Relaxed structures: BaTiO3

In strained BaTiO3, one Ti atom in 7 was replaced by V, Fe or Sn. All runs used one cell of 35 atoms, in which the atoms and the lattice normal to the strained plane relaxed.

BaTiO3 (R3m), under -3% of biaxial strain in the (0001) plane, relaxed in PBEsol (Quantum ESPRESSO):
{"group": "R3m", "cell": {"a": 5.488, "c": 7.006}, "sites": [["Ba", "3a", 0, 0, 0.9985], ["O", "9b", 0.1673, 0.3346, 0.322], ["Ti", "3a", 0, 0, 0.5067]]}

V substituting for Ti in BaTiO3 (R3m), under -3% of biaxial strain in the (0001) plane, 1 in 7, spin-polarized, relaxed in PBEsol (Quantum ESPRESSO):
{"group": "R3", "cell": {"a": 14.52, "c": 6.95}, "sites": [["Ba", "3a", 0, 0, 0.0044], ["Ba", "9b", 0.0476, 0.2377, 0.671], ["Ba", "9b", 0.1431, 0.7141, 0.0046], ["O", "9b", 0.0001, 0.5, 0.0074], ["O", "9b", 0.0231, 0.1162, 0.3449], ["O", "9b", 0.024, 0.619, 0.3396], ["O", "9b", 0.0715, 0.3567, 0.0086], ["O", "9b", 0.0716, 0.8577, 0.0078], ["O", "9b", 0.1174, 0.0938, 0.6709], ["O", "9b", 0.1908, 0.4528, 0.6741], ["Ti", "9b", 0.048, 0.2385, 0.1681], ["Ti", "9b", 0.1431, 0.7144, 0.5016], ["V", "3a", 0, 0, 0.5019]]}

Fe substituting for Ti in BaTiO3 (R3m), under -3% of biaxial strain in the (0001) plane, 1 in 7, spin-polarized, relaxed in PBEsol (Quantum ESPRESSO):
{"group": "R3", "cell": {"a": 14.52, "c": 6.921}, "sites": [["Ba", "3a", 0, 0, 0.0059], ["Ba", "9b", 0.0473, 0.2365, 0.6708], ["Ba", "9b", 0.1441, 0.7139, 0.0069], ["Fe", "3a", 0, 0, 0.5055], ["O", "9b", 0, 0.5, 0.006], ["O", "9b", 0.0229, 0.6184, 0.3365], ["O", "9b", 0.023, 0.1159, 0.344], ["O", "9b", 0.0712, 0.3561, 0.0089], ["O", "9b", 0.0719, 0.8578, 0.0061], ["O", "9b", 0.1161, 0.0931, 0.6684], ["O", "9b", 0.1911, 0.4526, 0.6727], ["Ti", "9b", 0.0478, 0.2377, 0.1719], ["Ti", "9b", 0.1434, 0.7143, 0.5048]]}

Sn substituting for Ti in BaTiO3 (R3m), under -3% of biaxial strain in the (0001) plane, 1 in 7, relaxed in PBEsol (Quantum ESPRESSO):
{"group": "R3", "cell": {"a": 14.52, "c": 7.052}, "sites": [["Ba", "3a", 0, 0, 0.0058], ["Ba", "9b", 0.0475, 0.2394, 0.6708], ["Ba", "9b", 0.1426, 0.7149, 0.0016], ["O", "9b", 0.0229, 0.6192, 0.3424], ["O", "9b", 0.0243, 0.1233, 0.3345], ["O", "9b", 0.0702, 0.356, 0.0091], ["O", "9b", 0.0729, 0.8571, 0.0086], ["O", "9b", 0.1219, 0.0985, 0.6824], ["O", "9b", 0.1663, 0.8321, 0.343], ["O", "9b", 0.1902, 0.4513, 0.6749], ["Sn", "3a", 0, 0, 0.5052], ["Ti", "9b", 0.0483, 0.2384, 0.1617], ["Ti", "9b", 0.1419, 0.7166, 0.5015]]}
